Relaxed structures: Cu3SbS4

One point defect at a time was put into Cu3SbS4: Cu-on-S antisite; Cu vacancy (site 1 of 2). The perfect cell has 32 atoms. Its lattice was held, and the atoms relaxed.

Cu3SbS4 (I-42m), relaxed in PBE (VASP):
{"group": "I-42m", "cell": {"a": 5.433, "c": 10.843}, "sites": [["Cu", "2b", 0, 0, 0.5], ["Cu", "4d", 0, 0.5, 0.25], ["S", "8i", 0.2355, 0.2355, 0.6326], ["Sb", "2a", 0, 0, 0]]}

A neutral Cu-on-S antisite in Cu3SbS4 (I-42m), 32-atom cell, relaxed in r2SCAN (VASP):
32
Lattice="-5.3703 -5.3703 0 -5.3703 5.3703 0 5.3703 0 -10.7424" pbc="T T T"
Sb 0.03 0.03 -10.729
Cu 2.634 2.634 -10.669
Cu -2.458 2.913 -10.501
S -1.427 -4.089 -9.37
S -4.089 -1.427 -9.37
S 1.311 -1.526 -9.291
S -1.526 1.311 -9.291
Cu 2.658 -0.122 -8.091
Cu -0.122 2.658 -8.091
Cu -0.101 -2.812 -8.025
Cu -2.812 -0.101 -8.025
S 1.233 1.233 -6.918
S -1.325 -1.325 -6.77
S -4.188 1.182 -6.756
S -1.326 4.044 -6.717
Cu 0.006 0.006 -5.452
Sb -2.749 -2.749 -5.407
Cu -5.433 -0.063 -5.277
Sb -2.752 2.618 -5.315
S -3.993 -1.235 -3.879
S -1.161 1.256 -3.934
S -6.605 1.377 -3.879
S -4.114 4.209 -3.934
Cu -5.539 -2.423 -2.875
Cu -7.793 -0.169 -2.875
Cu -2.581 0.072 -2.637
Cu -5.298 2.789 -2.637
Cu -3.725 -3.725 -1.653
S -3.934 1.437 -1.456
S -6.812 -1.441 -1.326
S -1.361 -1.361 -1.343
Sb -5.199 -5.199 -0.128

A neutral Cu-on-S antisite in Cu3SbS4 (I-42m), 32-atom cell, relaxed in PBE (VASP):
32
Lattice="-5.4327 -5.4327 0 -5.4327 5.4327 0 5.4327 0 -10.8434" pbc="T T T"
Sb 0.021 0.021 -10.834
Cu 2.664 2.664 -10.769
Cu -2.49 2.943 -10.599
S -1.442 -4.122 -9.448
S 1.339 -1.54 -9.37
S -4.122 -1.442 -9.448
S -1.54 1.339 -9.37
Cu 2.688 -0.109 -8.165
Cu -0.109 2.688 -8.165
Cu -0.093 -2.835 -8.095
Cu -2.835 -0.093 -8.095
S 1.241 1.241 -6.981
S -1.332 -1.332 -6.841
S -4.235 1.198 -6.821
S -1.327 4.106 -6.799
Sb -2.777 -2.777 -5.452
Cu 0.008 0.008 -5.498
Sb -2.772 2.661 -5.374
Cu -5.493 -0.061 -5.336
S -1.184 1.26 -3.971
S -4.173 4.248 -3.971
S -4.053 -1.239 -3.913
S -6.672 1.38 -3.913
Cu -5.615 -2.456 -2.917
Cu -7.889 -0.183 -2.917
Cu -2.624 0.071 -2.654
Cu -5.362 2.809 -2.654
Cu -3.782 -3.782 -1.669
S -3.972 1.461 -1.463
S -6.903 -1.47 -1.355
S -1.384 -1.384 -1.361
Sb -5.269 -5.269 -0.121

A neutral Cu vacancy (site 1 of 2) in Cu3SbS4 (I-42m), 32-atom cell, relaxed in r2SCAN (VASP):
{"group": "I-4", "cell": {"a": 7.595, "c": 21.485}, "sites": [["Cu", "2a", 0, 0, 0], ["Cu", "2b", 0, 0, 0.5], ["Cu", "2c", 0, 0.5, 0.25], ["Cu", "4e", 0, 0, 0.2465], ["Cu", "4f", 0, 0.5, 0.5011], ["Cu", "8g", 0.2449, 0.7509, 0.8738], ["S", "8g", 0.0069, 0.7444, 0.8086], ["S", "8g", 0.0092, 0.2491, 0.5601], ["S", "8g", 0.0117, 0.7518, 0.3091], ["S", "8g", 0.0121, 0.2511, 0.059], ["Sb", "8g", 0.2462, 0.2476, 0.8735]]}

A neutral Cu vacancy (site 1 of 2) in Cu3SbS4 (I-42m), 32-atom cell, relaxed in PBE (VASP):
{"group": "I-4", "cell": {"a": 7.683, "c": 21.687}, "sites": [["Cu", "2a", 0, 0, 0], ["Cu", "2b", 0, 0, 0.5], ["Cu", "2c", 0, 0.5, 0.25], ["Cu", "4e", 0, 0, 0.2463], ["Cu", "4f", 0, 0.5, 0.5012], ["Cu", "8g", 0.2444, 0.7517, 0.874], ["S", "8g", 0.0078, 0.7457, 0.8089], ["S", "8g", 0.0108, 0.2491, 0.5598], ["S", "8g", 0.0135, 0.7519, 0.3087], ["S", "8g", 0.0136, 0.2512, 0.0585], ["Sb", "8g", 0.2469, 0.2474, 0.8736]]}
